Relaxed structures: PbSnS2

Films of PbSnS2 with (10-10) faces were cut to different thicknesses. Each has the bulk's composition, and bare surfaces. Indices refer to the conventional cell of the ordered crystal (R-3m). On the cubic axes of the simpler crystal in which Sn and Pb aren't told apart, (10-10) is of the type {211}. The in-plane lattice was held at the bulk's, and all atoms relaxed.

The (10-10) surface of PbSnS2 (R-3m), 4.8 Å film, relaxed in PBEsol:
16
Lattice="20.174 0 0 0 4.1158 0 0 0 16.5651" pbc="T T F"
S 7.772 2.058 6.26
Pb 3.64 2.058 6.683
S 12.874 0 6.882
Sn 14.525 2.058 7.161
Sn 6.452 0 7.281
S 18.876 2.058 7.263
S 1.982 0 7.45
Pb 17.438 0 8.268
Pb 9.461 2.058 8.297
S 4.743 2.058 9.115
S 8.023 0 9.302
Sn 0.272 2.058 9.284
Sn 12.374 0 9.404
S 14.025 2.058 9.683
Pb 3.085 0 9.882
S 19.127 0 10.305

The (10-10) surface of PbSnS2 (R-3m), 5.9 Å film, relaxed in PBEsol:
20
Lattice="20.174 0 0 0 4.1158 0 0 0 17.7535" pbc="T T F"
S 19.43 2.058 6.244
Sn 13.145 2.058 6.315
Pb 17.718 0 6.422
S 7.904 2.058 7.025
S 15.24 2.058 7.545
S 11.96 0 7.646
Pb 3.777 2.058 7.815
Sn 6.62 0 7.973
S 2.062 0 8.503
Sn 0 2.058 8.877
Pb 10.087 2.058 8.877
S 18.112 0 9.25
Sn 13.554 0 9.78
Pb 16.397 2.058 9.939
S 8.214 0 10.108
S 4.934 2.058 10.208
S 12.27 2.058 10.728
Pb 2.456 0 11.332
Sn 7.03 2.058 11.439
S 0.744 2.058 11.51

The (10-10) surface of PbSnS2 (R-3m), 7.1 Å film, relaxed in PBEsol:
24
Lattice="20.174 0 0 0 4.1158 0 0 0 18.9419" pbc="T T F"
S 7.845 2.058 6.356
S 18.438 2.058 6.482
Sn 13.878 2.058 6.954
Pb 3.727 2.058 7.153
Pb 16.948 0 7.322
Sn 6.65 0 7.386
S 12.384 0 7.556
S 2.181 0 7.998
Pb 9.972 2.058 8.284
Sn 20.085 2.058 8.591
S 15.073 2.058 9.286
S 8.396 0 9.388
S 5.053 2.058 9.554
S 18.55 0 9.656
Sn 13.539 0 10.351
Pb 3.477 0 10.657
S 11.269 2.058 10.944
S 1.066 2.058 11.386
Sn 6.8 2.058 11.556
Pb 16.675 2.058 11.62
Pb 9.722 0 11.789
Sn 19.745 0 11.988
S 15.185 0 12.46
S 5.604 0 12.586

The (10-10) surface of PbSnS2 (R-3m), 8.3 Å film, relaxed in PBEsol:
28
Lattice="20.174 0 0 0 4.1158 0 0 0 20.1303" pbc="T T F"
Pb 3.635 2.058 6.635
S 8.246 2.058 6.838
Sn 12.989 2.058 6.822
S 18.587 2.058 6.824
S 2.001 0 7.452
Sn 6.662 0 7.481
S 11.59 0 7.843
Pb 17.178 0 7.905
S 14.785 2.058 8.601
Sn 0.241 2.058 8.652
S 5.055 2.058 8.911
Pb 9.723 2.058 8.975
S 7.869 0 10.002
Pb 3.362 0 10.065
Sn 13.449 0 10.065
S 19.029 0 10.128
S 1.67 2.058 11.219
Pb 17.176 2.058 11.155
Sn 6.484 2.058 11.478
S 12.114 2.058 11.529
Pb 9.721 0 12.225
S 15.309 0 12.287
Sn 0.062 0 12.649
S 4.724 0 12.678
S 8.312 2.058 13.306
Sn 13.909 2.058 13.308
S 18.653 2.058 13.292
Pb 3.089 2.058 13.496
